Hexagonal Ti4AuAsO2 from first principles

Ti4AuAsO2 was derived from Ti4AuAsN2 (P-6m2) by replacing N by O.

How was it computed?
Structure relaxed by r2SCAN in our DFT code. Relaxed separately: PBEsol (our DFT code).

Computing times, on virtual CPUs of a shared AMD EPYC server
Method | k-points | One run
r2SCAN (our DFT code) | 14×14×3 | 46 s on 1 CPU
PBEsol (our DFT code) | 14×14×3 | 34 s on 1 CPU
OFR2 (VASP) | 14×14×3 | not given
r2SCAN+rVV10 (VASP) | 14×14×3 | not given
HSE06 (our DFT code) | 11×11×3 | 38 s on 6 CPUs
One run is the wall time to compute the 8-atom cell from scratch, at fixed geometry with those k-points, plus any analysis of its bands, orbitals and charges, which differs between methods.

The resistivity is only the part that phonons cause in a perfect, ordered crystal, by the Boltzmann equation with harmonic phonons and no thermal expansion. In tests, half of 74 compounds measured 1.1 to 2 times r2SCAN's value, or 1.2 to 2.1 times PBEsol's, in part from their defects. A quarter measured more, carbides often several times as much, and a few about a third less than was computed. Oxides are less sure: in IrO₂, both functionals give only about a quarter of a clean crystal's value. Spin-orbit coupling is left out, and can matter with Au: in tests with Ta, W, Re, Ir and Pt, leaving it out put the resistivity 4 to 36% low. With a mean free path under about 3 nm a real metal's resistivity begins to saturate. That is left out, and may be why PBEsol puts titanium's and vanadium's about 25% high. Vanadium's is 60% high in r2SCAN, which makes its coupling too strong. The mean over directions is the inverse of the mean conductivity, and is near a polycrystal's value.

Where are the atoms?
Hexagonal, P-6m2 (No. 187), with a = 3.185 Å, c = 12.068 Å
O 2h (1/3, 2/3, 0.2588)
Ti 2i (2/3, 1/3, 0.3499), 2g (0, 0, 0.1739)
As 1b (0, 0, 1/2)
Au 1e (2/3, 1/3, 0)

What does the calculation predict?
Property | Method and value
Formation energy (eV/atom) | r2SCAN gives −1.590, PBEsol gives −1.580
Volume per atom (Å³) | r2SCAN gives 13.25, PBEsol gives 12.92
Resistivity from phonons at 300 K (mean over directions), in μΩ cm | r2SCAN gives 122.0, PBEsol gives 82.6
Bulk modulus (GPa) | PBEsol gives 182

It has no band gap in r2SCAN, and the states at the Fermi level are mainly Ti d. It has none in HSE06 either.

What is known of its stability?
At 0 K, r2SCAN finds no imaginary vibration in a supercell of 400 atoms, though the machine-learned potential MACE-MPA-0 finds it unstable, with imaginary vibration in a supercell of 32 atoms (down to 70i cm⁻¹).